Relaxed structures: PbS2

In PbS2, every Pb atom was replaced by Si, Ge or Sn. Each began in the structure of PbS2, and the atoms and the lattice relaxed within its symmetry.

PbS2 (Pnnm), relaxed in LDA (GPAW):
{"group": "Pnnm", "cell": {"a": 5.323, "b": 6.934, "c": 4.27}, "sites": [["Pb", "2a", 0, 0, 0], ["S", "4g", 0.1472, 0.4022, 0]]}

PbS2 (Pnnm), relaxed in rSCAN (GPAW):
{"group": "Pnnm", "cell": {"a": 5.416, "b": 7.039, "c": 4.41}, "sites": [["Pb", "2a", 0, 0, 0], ["S", "4g", 0.1476, 0.4058, 0]]}

PbS2 (Pnnm), relaxed in TM (VASP):
{"group": "Pnnm", "cell": {"a": 5.338, "b": 7.125, "c": 4.333}, "sites": [["Pb", "2a", 0, 0, 0], ["S", "4g", 0.1424, 0.4, 0]]}

PbS2 (Pnnm), relaxed in vdW-DF-C09 (SIESTA):
{"group": "Pnnm", "cell": {"a": 5.373, "b": 7.084, "c": 4.353}, "sites": [["Pb", "2a", 0, 0, 0], ["S", "4g", 0.1475, 0.4005, 0]]}

SiS2 (Pnnm), unstable to distortion according to a learned potential, relaxed in HSE06 (VASP):
{"group": "Pnnm", "cell": {"a": 5.338, "b": 5.794, "c": 3.277}, "sites": [["S", "4g", 0.2282, 0.8497, 0.5], ["Si", "2a", 0, 0, 0]]}

SiS2 (Pnnm), unstable to distortion according to a learned potential, relaxed in PBEsol (Quantum ESPRESSO):
{"group": "Pnnm", "cell": {"a": 5.266, "b": 5.685, "c": 3.323}, "sites": [["S", "4g", 0.2361, 0.8487, 0.5], ["Si", "2a", 0, 0, 0]]}

SiS2 (Pnnm), unstable to distortion according to a learned potential, relaxed in LDA (GPAW):
{"group": "Pnnm", "cell": {"a": 5.226, "b": 5.635, "c": 3.316}, "sites": [["S", "4g", 0.2379, 0.849, 0.5], ["Si", "2a", 0, 0, 0]]}

SiS2 (Pnnm), unstable to distortion according to a learned potential, relaxed in rSCAN (GPAW):
{"group": "Pnnm", "cell": {"a": 5.344, "b": 5.8, "c": 3.306}, "sites": [["S", "4g", 0.2293, 0.8489, 0.5], ["Si", "2a", 0, 0, 0]]}

SiS2 (Pnnm), unstable to distortion according to a learned potential, relaxed in TM (VASP):
{"group": "Pnnm", "cell": {"a": 5.288, "b": 5.712, "c": 3.303}, "sites": [["S", "4g", 0.2329, 0.8481, 0.5], ["Si", "2a", 0, 0, 0]]}

SiS2 (Pnnm), unstable to distortion according to a learned potential, relaxed in vdW-DF-C09 (SIESTA):
{"group": "Pnnm", "cell": {"a": 5.294, "b": 5.755, "c": 3.351}, "sites": [["S", "4g", 0.2423, 0.8524, 0.5], ["Si", "2a", 0, 0, 0]]}

GeS2 (Pnnm), unstable to distortion according to a learned potential, relaxed in HSE06 (VASP):
{"group": "Pnnm", "cell": {"a": 5.081, "b": 6.569, "c": 4.011}, "sites": [["Ge", "2a", 0, 0, 0], ["S", "4g", 0.1534, 0.3981, 0]]}

GeS2 (Pnnm), unstable to distortion according to a learned potential, relaxed in PBEsol (Quantum ESPRESSO):
{"group": "Pnnm", "cell": {"a": 4.859, "b": 6.628, "c": 3.82}, "sites": [["Ge", "2a", 0, 0, 0], ["S", "4g", 0.1463, 0.3816, 0]]}

GeS2 (Pnnm), unstable to distortion according to a learned potential, relaxed in LDA (GPAW):
{"group": "Pnnm", "cell": {"a": 4.768, "b": 6.593, "c": 3.758}, "sites": [["Ge", "2a", 0, 0, 0], ["S", "4g", 0.1461, 0.3781, 0]]}

GeS2 (Pnnm), unstable to distortion according to a learned potential, relaxed in TM (VASP):
{"group": "Pnnm", "cell": {"a": 4.865, "b": 6.666, "c": 3.826}, "sites": [["Ge", "2a", 0, 0, 0], ["S", "4g", 0.1442, 0.3814, 0]]}

GeS2 (Pnnm), unstable to distortion according to a learned potential, relaxed in vdW-DF-C09 (SIESTA):
{"group": "Pnnm", "cell": {"a": 4.928, "b": 6.715, "c": 3.841}, "sites": [["Ge", "2a", 0, 0, 0], ["S", "4g", 0.1471, 0.381, 0]]}

SnS2 (Pnnm), unstable to distortion according to a learned potential, relaxed in HSE06 (VASP):
{"group": "Pnnm", "cell": {"a": 5.312, "b": 6.982, "c": 4.299}, "sites": [["S", "4g", 0.1451, 0.402, 0], ["Sn", "2a", 0, 0, 0]]}

SnS2 (Pnnm), unstable to distortion according to a learned potential, relaxed in PBEsol (Quantum ESPRESSO):
{"group": "Pnnm", "cell": {"a": 5.062, "b": 7.049, "c": 4.055}, "sites": [["S", "4g", 0.1354, 0.3842, 0], ["Sn", "2a", 0, 0, 0]]}

SnS2 (Pnnm), unstable to distortion according to a learned potential, relaxed in LDA (GPAW) (doubtful: it relaxed to a cell whose proportions differ from the given one's by over 8%):
{"group": "Pnnm", "cell": {"a": 4.954, "b": 7.014, "c": 3.988}, "sites": [["S", "4g", 0.1346, 0.3805, 0], ["Sn", "2a", 0, 0, 0]]}

SnS2 (Pnnm), unstable to distortion according to a learned potential, relaxed in TM (VASP) (doubtful: it relaxed to a cell whose proportions differ from the given one's by over 8%):
{"group": "Pnnm", "cell": {"a": 4.975, "b": 7.161, "c": 4.037}, "sites": [["S", "4g", 0.1299, 0.3809, 0], ["Sn", "2a", 0, 0, 0]]}

SnS2 (Pnnm), unstable to distortion according to a learned potential, relaxed in vdW-DF-C09 (SIESTA) (doubtful: it relaxed to a cell whose proportions differ from the given one's by over 8%):
{"group": "Pnnm", "cell": {"a": 5.065, "b": 7.157, "c": 4.069}, "sites": [["S", "4g", 0.1356, 0.3815, 0], ["Sn", "2a", 0, 0, 0]]}

GeS2 (Pnnm), held on the lattice of PbS2, relaxed in HSE06 (VASP):
{"group": "Pnnm", "cell": {"a": 5.405, "b": 7.022, "c": 4.465}, "sites": [["Ge", "2a", 0, 0, 0], ["S", "4g", 0.1537, 0.4114, 0]]}

GeS2 (Pnnm), held on the lattice of PbS2, relaxed in PBEsol (Quantum ESPRESSO):
{"group": "Pnnm", "cell": {"a": 5.381, "b": 6.965, "c": 4.365}, "sites": [["Ge", "2a", 0, 0, 0], ["S", "4g", 0.156, 0.4099, 0]]}

GeS2 (Pnnm), held on the lattice of PbS2, relaxed in r2SCAN (VASP):
{"group": "Pnnm", "cell": {"a": 5.418, "b": 7.042, "c": 4.421}, "sites": [["Ge", "2a", 0, 0, 0], ["S", "4g", 0.1537, 0.411, 0]]}

GeS2 (Pnnm), held on the lattice of PbS2, relaxed in LDA (GPAW):
{"group": "Pnnm", "cell": {"a": 5.323, "b": 6.934, "c": 4.271}, "sites": [["Ge", "2a", 0, 0, 0], ["S", "4g", 0.1562, 0.4082, 0]]}

GeS2 (Pnnm), held on the lattice of PbS2, relaxed in TM (VASP):
{"group": "Pnnm", "cell": {"a": 5.338, "b": 7.126, "c": 4.333}, "sites": [["Ge", "2a", 0, 0, 0], ["S", "4g", 0.1539, 0.4083, 0]]}

GeS2 (Pnnm), held on the lattice of PbS2, relaxed in vdW-DF-C09 (SIESTA):
{"group": "Pnnm", "cell": {"a": 5.373, "b": 7.084, "c": 4.354}, "sites": [["Ge", "2a", 0, 0, 0], ["S", "4g", 0.1562, 0.4058, 0]]}
